Computed properties of Ge5SSe5Te4 (P3m1)

Ge5SSe5Te4 was built from Hf5SSe5Te4 (P3m1; itself made from HfSe2 by substitution) by replacing Hf by Ge.

How was it computed?
VASP relaxed the cell in r2SCAN+D3(BJ), with PBE PAW potentials (S, Ge_d, Se, Te), a 500 eV cutoff, Gaussian smearing of 0.1 eV. That geometry also served for the hybrid HSE06+D3(BJ) (VASP). A copy was also relaxed with rev-vdW-DF2 (VASP).

Computing times, on virtual CPUs of a shared AMD EPYC server
Method | k-points | One run
r2SCAN+D3(BJ) (VASP) | 10×10×1 | not given
r2SCAN+D3(BJ) (GPAW) | 10×10×1 | 3.7 min on 8 CPUs
rev-vdW-DF2 (VASP) | 10×10×1 | not given
TM (VASP) | 10×10×1 | not given
HSE06+D3(BJ) (VASP) | 10×10×1 | not given
One run is the wall time to compute the 15-atom cell from scratch, at fixed geometry with those k-points, plus any analysis of its bands, orbitals and charges, which differs between methods. HSE06+D3(BJ) (VASP) takes its exact exchange from every second k-point along each axis.

A machine-learned potential finds that this structure, once disturbed, distorts and gains at least 6 meV per atom. The formation energy's elemental references include the S8 molecule. HSE06+D3(BJ) tends to make a metal's bands too wide and its moments too large, so a GGA is often nearer to measurement. The density of states is a broadened average over interpolated bands, and can be 20% or more from the value at the Fermi level itself.

Where are the atoms?
Trigonal, P3m1 (No. 156), with a = 3.651 Å, c = 31.845 Å
S 1b (1/3, 2/3, 0.2490)
Se 1c (2/3, 1/3, 0.1607), 1c (2/3, 1/3, 0.3417), 1c (2/3, 1/3, 0.5475), 1c (2/3, 1/3, 0.7550), 1b (1/3, 2/3, 0.8481)
Te 1b (1/3, 2/3, 0.0597), 1b (1/3, 2/3, 0.4459), 1b (1/3, 2/3, 0.6514), 1c (2/3, 1/3, 0.9479)
Ge 1a (0, 0, 0.0038), 1a (0, 0, 0.2072), 1a (0, 0, 0.3871), 1a (0, 0, 0.5935), 1a (0, 0, 0.8014)

What does the calculation predict?
Property | Method and value
Formation energy (eV/atom) | r2SCAN+D3(BJ) gives −0.054, rev-vdW-DF2 gives −0.060
Volume per atom (Å³) | r2SCAN+D3(BJ) gives 24.51, rev-vdW-DF2 gives 24.16
Density of states within 0.4 eV of E_F (states/eV per atom) | r2SCAN+D3(BJ) gives 0.42, HSE06+D3(BJ) gives 0.35, rev-vdW-DF2 gives 0.51

It has no band gap in r2SCAN+D3(BJ). It has none in HSE06+D3(BJ) either.